TiW2Al6 (C222)

TiW2Al6 was built from TaW2Al6 (C222; itself made from WAl2 by substitution) by replacing Ta by Ti.

VASP relaxed the cell in r2SCAN, with PBE PAW potentials (Al, Ti_sv, W_sv), a 450 eV cutoff, Gaussian smearing of 0.1 eV. A copy was also relaxed with PBEsol (VASP) and the machine-learned potential PET-MAD-S 1.6.

Computing times, on virtual CPUs of a shared Intel Xeon server
Method | k-points | One run
r2SCAN (VASP) | 7×7×5 | not given
PBEsol (VASP) | 7×7×5 | not given
OFR2 (VASP) | 7×7×5 | not given
PET-MAD-S 1.6 | n/a | under 1 s on 1 CPU
PBEsol+DMFT (w2dynamics) | 8×8×6 | 8.8 min on 8 CPUs
One run is the wall time to compute the 9-atom cell from scratch, at fixed geometry with those k-points, plus any analysis of its bands, orbitals and charges, which differs between methods. DMFT's k-points and times are for primitive cells, which can have fewer atoms, and one run covers its bands and all the iterations of its loop.

A machine-learned potential finds that this structure, once disturbed, distorts and gains at least 41 meV per atom. Optical values are for the mean permittivity over polarisations, from direct transitions, broadened by 0.1 eV or more, and lack excitons, local fields and phonons. They have a k-mesh of their own (12×12×8), which can leave them a few per cent off. Free electrons have Gaussian fillings of 0.2 eV here, and an assumed damping of 0.1 eV. In tests on known metals, the reflectance of orange or red light was typically 5 points off, but up to 30 in coloured ones such as copper and gold. In tests on known crystals, the index and extinction at 193 nm were typically 0.1 off, and at times 0.6.

The crystal is orthorhombic (C222). Its primitive cell in JSON:
{"lattice_angstrom": [[2.4422, -4.2181, 0.0], [2.4422, 4.2181, 0.0], [0.0, 0.0, 6.8043]], "species": ["Al", "Al", "Al", "Al", "Al", "Al", "Ti", "W", "W"], "fractional": [[0.3393, 0.1647, 0.6596], [0.1647, 0.3393, 0.3404], [0.1725, 0.8275, 0.0], [0.6607, 0.8353, 0.6596], [0.8353, 0.6607, 0.3404], [0.8275, 0.1725, 0.0], [0.5, 0.5, 0.0], [0.5, 0.0, 0.3235], [0.0, 0.5, 0.6765]]}

At 0 K, PET-MAD-S 1.6 finds it unstable, with imaginary vibration at the zone centre (down to 104i cm⁻¹).

Property | r2SCAN | PBEsol | PET-MAD-S 1.6
Formation energy (eV/atom) | −0.090 | −0.071 | −0.116
Volume per atom (Å³) | 15.58 | 15.50 | 15.51
Reflectance at 589 nm (%) | 46.1 | 46.2 | n/a
Refractive index at 589 nm | 2.65 | 2.51 | n/a
Extinction coefficient at 193 nm | 3.13 | 3.31 | n/a

It has no band gap in r2SCAN, and the states at the Fermi level are mainly Ti d and W d. Dynamical mean-field theory (PBEsol+DMFT in w2dynamics; U = 3.7 eV and J = 0.57 eV on Ti d) describes the paramagnet at 600 K. Such results depend on U and J. The paramagnet is a Fermi liquid. It has a mass enhancement of 1.1 and no large unscreened d moment.